Relaxed structures: BaSi2

One point defect at a time was put into BaSi2: Ba-on-Si antisite; Ni interstitial; K interstitial. The perfect cell has 54 atoms. Its lattice was held, and the atoms relaxed.

BaSi2 (P-3m1), relaxed in r2SCAN+rVV10:
{"group": "P-3m1", "cell": {"a": 4.047, "c": 5.337}, "sites": [["Ba", "1a", 0, 0, 0], ["Si", "2d", "1/3", "2/3", 0.4352]]}

A neutral Ba-on-Si antisite in BaSi2 (P-3m1), 54-atom cell, relaxed in r2SCAN:
{"group": "R3m", "cell": {"a": 12.172, "c": 32.267}, "sites": [["Ba", "3a", 0, 0, 0.8396], ["Ba", "9b", 0.0781, 0.5391, 0.5614], ["Ba", "9b", 0.1092, 0.2183, 0.3878], ["Ba", "9b", 0.1097, 0.5548, 0.2207], ["Ba", "9b", 0.1102, 0.5551, 0.8875], ["Ba", "9b", 0.1104, 0.5552, 0.3884], ["Ba", "9b", 0.1106, 0.5553, 0.7218], ["Si", "3a", 0, 0, 0.1493], ["Si", "3a", 0, 0, 0.3186], ["Si", "3a", 0, 0, 0.481], ["Si", "3a", 0, 0, 0.6498], ["Si", "3a", 0, 0, 0.983], ["Si", "9b", 0.2134, 0.4268, 0.4572], ["Si", "9b", 0.2167, 0.1084, 0.2975], ["Si", "9b", 0.2206, 0.1103, 0.9599], ["Si", "9b", 0.221, 0.4419, 0.1285], ["Si", "9b", 0.2212, 0.1106, 0.6272], ["Si", "9b", 0.222, 0.444, 0.7953], ["Si", "18c", 0.0002, 0.3339, 0.3152], ["Si", "18c", 0.0011, 0.3317, 0.4814]]}

A neutral Ba-on-Si antisite in BaSi2 (P-3m1), 54-atom cell, relaxed in PBEsol:
{"group": "R3m", "cell": {"a": 12.105, "c": 31.192}, "sites": [["Ba", "3a", 0, 0, 0.1544], ["Ba", "9b", 0.2032, 0.4065, 0.7731], ["Ba", "9b", 0.2214, 0.1107, 0.6117], ["Ba", "9b", 0.2215, 0.443, 0.113], ["Ba", "9b", 0.2217, 0.4433, 0.945], ["Ba", "9b", 0.2221, 0.4441, 0.6122], ["Ba", "9b", 0.2221, 0.4443, 0.4453], ["Si", "3a", 0, 0, 0.018], ["Si", "3a", 0, 0, 0.3504], ["Si", "3a", 0, 0, 0.52], ["Si", "3a", 0, 0, 0.6803], ["Si", "3a", 0, 0, 0.8517], ["Si", "9b", 0.0992, 0.5496, 0.8744], ["Si", "9b", 0.1081, 0.2161, 0.701], ["Si", "9b", 0.1096, 0.5548, 0.2043], ["Si", "9b", 0.11, 0.22, 0.0406], ["Si", "9b", 0.1104, 0.2208, 0.3723], ["Si", "9b", 0.1111, 0.5555, 0.5369], ["Si", "18c", 0.0009, 0.3334, 0.0192], ["Si", "18c", 0.0024, 0.3352, 0.1868]]}

A neutral Ba-on-Si antisite in BaSi2 (P-3m1), 54-atom cell, relaxed in r2SCAN+rVV10:
{"group": "R3m", "cell": {"a": 12.141, "c": 32.024}, "sites": [["Ba", "3a", 0, 0, 0.1585], ["Ba", "9b", 0.2048, 0.4096, 0.7724], ["Ba", "9b", 0.2192, 0.1096, 0.6121], ["Ba", "9b", 0.2215, 0.4431, 0.1127], ["Ba", "9b", 0.2218, 0.4437, 0.4456], ["Ba", "9b", 0.2219, 0.4437, 0.9449], ["Ba", "9b", 0.222, 0.444, 0.6117], ["Si", "3a", 0, 0, 0.0173], ["Si", "3a", 0, 0, 0.3503], ["Si", "3a", 0, 0, 0.5192], ["Si", "3a", 0, 0, 0.6811], ["Si", "3a", 0, 0, 0.8509], ["Si", "9b", 0.0951, 0.5476, 0.8757], ["Si", "9b", 0.1082, 0.2165, 0.7021], ["Si", "9b", 0.1088, 0.5544, 0.2048], ["Si", "9b", 0.1102, 0.2203, 0.0404], ["Si", "9b", 0.1105, 0.2211, 0.3727], ["Si", "9b", 0.1108, 0.5554, 0.5378], ["Si", "18c", 0.0007, 0.3335, 0.0184], ["Si", "18c", 0.0026, 0.335, 0.1856]]}

A neutral Ni interstitial in BaSi2 (P-3m1), 54-atom cell, relaxed in r2SCAN:
{"group": "R3m", "cell": {"a": 12.172, "c": 32.267}, "sites": [["Ba", "9b", 0.2156, 0.4312, 0.7819], ["Ba", "9b", 0.2169, 0.4338, 0.6091], ["Ba", "9b", 0.2199, 0.4399, 0.1108], ["Ba", "9b", 0.221, 0.442, 0.2795], ["Ba", "9b", 0.2211, 0.4422, 0.9456], ["Ba", "9b", 0.2215, 0.443, 0.4455], ["Ni", "3a", 0, 0, 0.0644], ["Si", "3a", 0, 0, 0.184], ["Si", "3a", 0, 0, 0.3504], ["Si", "3a", 0, 0, 0.5139], ["Si", "3a", 0, 0, 0.6836], ["Si", "3a", 0, 0, 0.8501], ["Si", "3a", 0, 0, 0.9988], ["Si", "9b", 0.1034, 0.2069, 0.0372], ["Si", "9b", 0.1086, 0.2171, 0.5389], ["Si", "9b", 0.1102, 0.2204, 0.7061], ["Si", "9b", 0.1106, 0.2213, 0.2063], ["Si", "9b", 0.1108, 0.2215, 0.8728], ["Si", "9b", 0.111, 0.2221, 0.3729], ["Si", "18c", 0.0003, 0.3312, 0.0195], ["Si", "18c", 0.0004, 0.3317, 0.5188]]}

A neutral Ni interstitial in BaSi2 (P-3m1), 54-atom cell, relaxed in PBEsol:
{"group": "R3m", "cell": {"a": 12.105, "c": 31.192}, "sites": [["Ba", "9b", 0.0953, 0.5476, 0.5517], ["Ba", "9b", 0.0988, 0.5494, 0.7239], ["Ba", "9b", 0.1063, 0.5531, 0.2223], ["Ba", "9b", 0.1076, 0.5538, 0.0542], ["Ba", "9b", 0.1087, 0.5543, 0.3878], ["Ba", "9b", 0.1093, 0.5547, 0.8878], ["Ni", "3a", 0, 0, 0.9336], ["Si", "3a", 0, 0, 0.0021], ["Si", "3a", 0, 0, 0.1496], ["Si", "3a", 0, 0, 0.3163], ["Si", "3a", 0, 0, 0.4861], ["Si", "3a", 0, 0, 0.6491], ["Si", "3a", 0, 0, 0.8177], ["Si", "9b", 0.2066, 0.1033, 0.9628], ["Si", "9b", 0.2169, 0.1084, 0.4619], ["Si", "9b", 0.2202, 0.1101, 0.2953], ["Si", "9b", 0.2202, 0.1101, 0.7949], ["Si", "9b", 0.2209, 0.1105, 0.1274], ["Si", "9b", 0.2217, 0.1109, 0.6282], ["Si", "18c", 0.0018, 0.3347, 0.1467], ["Si", "18c", 0.0028, 0.3354, 0.646]]}

A neutral Ni interstitial in BaSi2 (P-3m1), 54-atom cell, relaxed in r2SCAN+rVV10:
{"group": "R3m", "cell": {"a": 12.141, "c": 32.024}, "sites": [["Ba", "9b", 0.0972, 0.5486, 0.5516], ["Ba", "9b", 0.1, 0.55, 0.7241], ["Ba", "9b", 0.1063, 0.5531, 0.2225], ["Ba", "9b", 0.1084, 0.5542, 0.0539], ["Ba", "9b", 0.1088, 0.5544, 0.3878], ["Ba", "9b", 0.1096, 0.5548, 0.8878], ["Ni", "3a", 0, 0, 0.9352], ["Si", "3a", 0, 0, 0.0013], ["Si", "3a", 0, 0, 0.1497], ["Si", "3a", 0, 0, 0.3164], ["Si", "3a", 0, 0, 0.4862], ["Si", "3a", 0, 0, 0.6496], ["Si", "3a", 0, 0, 0.8164], ["Si", "9b", 0.2069, 0.1035, 0.9629], ["Si", "9b", 0.217, 0.1085, 0.4613], ["Si", "9b", 0.2204, 0.1102, 0.2942], ["Si", "9b", 0.221, 0.1105, 0.794], ["Si", "9b", 0.2214, 0.1107, 0.1272], ["Si", "9b", 0.2219, 0.111, 0.6273], ["Si", "18c", 0.0019, 0.3348, 0.1476], ["Si", "18c", 0.0024, 0.3354, 0.6469]]}
